Relaxed structures: IrGa

In IrGa, a fraction x of the Ga atoms was replaced by Al. Every composition used one cell of 8 atoms with 4 of these sites, and the atoms and the lattice relaxed.

IrGa (Pm-3m), relaxed in r2SCAN+rVV10 (VASP):
{"group": "Pm-3m", "cell": {"a": 3.021}, "sites": [["Ga", "1a", 0, 0, 0], ["Ir", "1b", 0.5, 0.5, 0.5]]}

Ir4AlGa3 (Im-3m), relaxed in r2SCAN+rVV10 (VASP):
{"group": "Im-3m", "cell": {"a": 6.026}, "sites": [["Al", "2a", 0, 0, 0], ["Ga", "6b", 0, 0, 0.5], ["Ir", "8c", 0.25, 0.25, 0.25]]}

Ir2AlGa (P4/mmm), relaxed in PBEsol (VASP):
{"group": "P4/mmm", "cell": {"a": 4.187, "c": 3.1}, "sites": [["Al", "1a", 0, 0, 0], ["Ga", "1c", 0.5, 0.5, 0], ["Ir", "2e", 0, 0.5, 0.5]]}

Ir2AlGa (P4/mmm), relaxed in LDA (GPAW):
{"group": "P4/mmm", "cell": {"a": 4.163, "c": 3.077}, "sites": [["Al", "1a", 0, 0, 0], ["Ga", "1c", 0.5, 0.5, 0], ["Ir", "2e", 0, 0.5, 0.5]]}

Ir2AlGa (P4/mmm), relaxed in r2SCAN+rVV10 (VASP):
{"group": "P4/mmm", "cell": {"a": 4.203, "c": 3.074}, "sites": [["Al", "1a", 0, 0, 0], ["Ga", "1c", 0.5, 0.5, 0], ["Ir", "2e", 0, 0.5, 0.5]]}

Ir4Al3Ga (Im-3m), relaxed in r2SCAN+rVV10 (VASP):
{"group": "Im-3m", "cell": {"a": 5.994}, "sites": [["Al", "6b", 0, 0, 0.5], ["Ga", "2a", 0, 0, 0], ["Ir", "8c", 0.25, 0.25, 0.25]]}
